Relaxed structures: ZrGe

One point defect at a time was put into ZrGe: Zr vacancy; Ge interstitial; C interstitial. The perfect cell has 24 atoms. Its lattice was held, and the atoms relaxed.

ZrGe (Cmcm), relaxed in r2SCAN:
{"group": "Cmcm", "cell": {"a": 3.829, "b": 10.138, "c": 3.868}, "sites": [["Ge", "4c", 0, 0.4121, 0.25], ["Zr", "4c", 0, 0.1424, 0.25]]}

ZrGe (Cmcm), relaxed in PBEsol:
{"group": "Cmcm", "cell": {"a": 3.785, "b": 10.064, "c": 3.842}, "sites": [["Ge", "4c", 0, 0.4127, 0.25], ["Zr", "4c", 0, 0.143, 0.25]]}

A neutral Zr vacancy in ZrGe (Cmcm), 24-atom cell, relaxed in r2SCAN:
{"group": "Imm2", "cell": {"a": 7.737, "b": 11.487, "c": 10.138}, "sites": [["Ge", "2a", 0, 0, 0.2664], ["Ge", "2b", 0, 0.5, 0.7837], ["Ge", "4c", 0.2435, 0, 0.4643], ["Ge", "4d", 0, 0.1655, 0.7859], ["Ge", "4d", 0, 0.3309, 0.2894], ["Ge", "8e", 0.239, 0.1596, 0.9656], ["Zr", "2b", 0, 0.5, 0.5119], ["Zr", "4c", 0.2469, 0.5, 0.2377], ["Zr", "4d", 0, 0.1684, 0.5125], ["Zr", "4d", 0, 0.3376, 0.0157], ["Zr", "8e", 0.2474, 0.332, 0.7367]]}

A neutral Zr vacancy in ZrGe (Cmcm), 24-atom cell, relaxed in PBEsol:
{"group": "Imm2", "cell": {"a": 7.684, "b": 11.356, "c": 10.064}, "sites": [["Ge", "2a", 0, 0, 0.9648], ["Ge", "2b", 0, 0.5, 0.4886], ["Ge", "4c", 0.2424, 0.5, 0.288], ["Ge", "4d", 0, 0.1686, 0.4586], ["Ge", "4d", 0, 0.3354, 0.964], ["Ge", "8e", 0.2372, 0.3424, 0.7837], ["Zr", "2a", 0, 0, 0.2364], ["Zr", "4c", 0.2463, 0, 0.5145], ["Zr", "4d", 0, 0.1625, 0.7332], ["Zr", "4d", 0, 0.3307, 0.237], ["Zr", "8e", 0.2469, 0.1687, 0.0131]]}

A neutral Ge interstitial in ZrGe (Cmcm), 24-atom cell, relaxed in r2SCAN:
{"group": "Imm2", "cell": {"a": 7.737, "b": 11.487, "c": 10.138}, "sites": [["Ge", "2a", 0, 0, 0.2207], ["Ge", "2a", 0, 0, 0.7951], ["Ge", "2b", 0, 0.5, 0.7169], ["Ge", "4c", 0.2454, 0.5, 0.5436], ["Ge", "4d", 0, 0.1905, 0.7084], ["Ge", "4d", 0, 0.311, 0.2135], ["Ge", "8e", 0.2453, 0.3328, 0.0401], ["Zr", "2a", 0, 0, 0.4987], ["Zr", "2b", 0, 0.5, 0.9862], ["Zr", "4c", 0.1862, 0.5, 0.2694], ["Zr", "4d", 0, 0.1648, 0.9826], ["Zr", "4d", 0, 0.33, 0.483], ["Zr", "8e", 0.2482, 0.1587, 0.2733]]}

A neutral Ge interstitial in ZrGe (Cmcm), 24-atom cell, relaxed in PBEsol:
{"group": "Imm2", "cell": {"a": 7.684, "b": 11.356, "c": 10.064}, "sites": [["Ge", "2a", 0, 0, 0.5341], ["Ge", "2b", 0, 0.5, 0.0304], ["Ge", "2b", 0, 0.5, 0.451], ["Ge", "4c", 0.2461, 0, 0.7073], ["Ge", "4d", 0, 0.1893, 0.0368], ["Ge", "4d", 0, 0.3093, 0.542], ["Ge", "8e", 0.2458, 0.1669, 0.2093], ["Zr", "2a", 0, 0, 0.2643], ["Zr", "2b", 0, 0.5, 0.7522], ["Zr", "4c", 0.1866, 0, 0.9809], ["Zr", "4d", 0, 0.1698, 0.7675], ["Zr", "4d", 0, 0.3338, 0.2671], ["Zr", "8e", 0.2484, 0.3415, 0.9763]]}

A neutral C interstitial in ZrGe (Cmcm), 24-atom cell, relaxed in r2SCAN:
{"group": "Imm2", "cell": {"a": 7.737, "b": 11.487, "c": 10.138}, "sites": [["C", "2a", 0, 0, 0.9082], ["Ge", "2a", 0, 0, 0.2228], ["Ge", "2b", 0, 0.5, 0.7156], ["Ge", "4c", 0.2469, 0, 0.0432], ["Ge", "4d", 0, 0.1758, 0.7009], ["Ge", "4d", 0, 0.3379, 0.213], ["Ge", "8e", 0.2479, 0.1652, 0.5317], ["Zr", "2a", 0, 0, 0.4869], ["Zr", "2b", 0, 0.5, 0.983], ["Zr", "4c", 0.2348, 0, 0.7681], ["Zr", "4d", 0, 0.1764, 0.9791], ["Zr", "4d", 0, 0.3362, 0.4833], ["Zr", "8e", 0.2463, 0.1667, 0.2636]]}

A neutral C interstitial in ZrGe (Cmcm), 24-atom cell, relaxed in PBEsol:
{"group": "Imm2", "cell": {"a": 7.684, "b": 11.356, "c": 10.064}, "sites": [["C", "2b", 0, 0.5, 0.3427], ["Ge", "2a", 0, 0, 0.5356], ["Ge", "2b", 0, 0.5, 0.0288], ["Ge", "4c", 0.2458, 0.5, 0.2077], ["Ge", "4d", 0, 0.1621, 0.0375], ["Ge", "4d", 0, 0.3247, 0.5479], ["Ge", "8e", 0.2475, 0.3349, 0.7173], ["Zr", "2a", 0, 0, 0.2676], ["Zr", "2b", 0, 0.5, 0.764], ["Zr", "4c", 0.2358, 0.5, 0.4819], ["Zr", "4d", 0, 0.1638, 0.7673], ["Zr", "4d", 0, 0.3226, 0.2709], ["Zr", "8e", 0.2464, 0.3334, 0.9858]]}
